Orthorhombic Bi2SbTe4 from first principles

This crystal was derived from Bi3Te4 (Cmmm) by replacing 33.3% of the Bi by Sb in an ordered pattern.

How was it computed?
Our DFT code relaxed the cell in r2SCAN, with our DFT code's soft PAW datasets, plane waves to 500 eV, Gaussian smearing of 0.1 eV. A copy was also relaxed with PBEsol (our DFT code) and the machine-learned potential MACE-MPA-0.

Computing times, on virtual CPUs of a shared AMD EPYC server
Method | k-points | One run
r2SCAN (our DFT code) | 5×5×5 | 1.7 min on 2 CPUs
r2SCAN (VASP) | 5×5×5 | not given
PBEsol (our DFT code) | 5×5×5 | 2.2 min on 1 CPU
MVS (VASP) | 5×5×5 | not given
HSE06 (our DFT code) | 5×5×5 | 59 s on 16 CPUs
MACE-MPA-0 | n/a | under 1 s on 1 CPU
One run is the wall time to compute the 14-atom cell from scratch, at fixed geometry with those k-points, plus any analysis of its bands, orbitals and charges, which differs between methods.

The density of states is a broadened average over interpolated bands, and can be 20% or more from the value at the Fermi level itself. The k-mesh alone can make changes of about 3% in the density of states, so its trend here is hardly resolved.

Where are the atoms?
data_Bi2SbTe4
_symmetry_space_group_name_H-M 'Imma'
_symmetry_Int_Tables_number 74
_cell_length_a 8.868
_cell_length_b 12.408
_cell_length_c 9.016
_cell_angle_alpha 90
_cell_angle_beta 90
_cell_angle_gamma 90
loop_
_atom_site_label
_atom_site_fract_x
_atom_site_fract_y
_atom_site_fract_z
Te1 0 0.25 0.5003
Te2 0 0.75 0.0008
Te3 0.25 0.0054 0.25
Bi1 0.25 0.25 0.75
Sb1 0 0 0.5
Bi2 0 0 0

What does the calculation predict?
Method | Formation energy (eV/atom) | Volume per atom (Å³) | Bulk modulus (GPa) | Density of states within 0.4 eV of E_F (states/eV per atom)
r2SCAN | −0.144 | 35.43 | n/a | 0.36
PBEsol | −0.122 | 34.13 | n/a | 0.37
MACE-MPA-0 | −0.194 | 35.85 | 32 | n/a

It has no band gap in r2SCAN, and the states at the Fermi level are mainly Sb p, Bi p and Te p. It has none in HSE06 either.

What is known of its stability?
At 0 K, MACE-MPA-0 finds it unstable, with imaginary vibration at the zone centre (down to 82i cm⁻¹).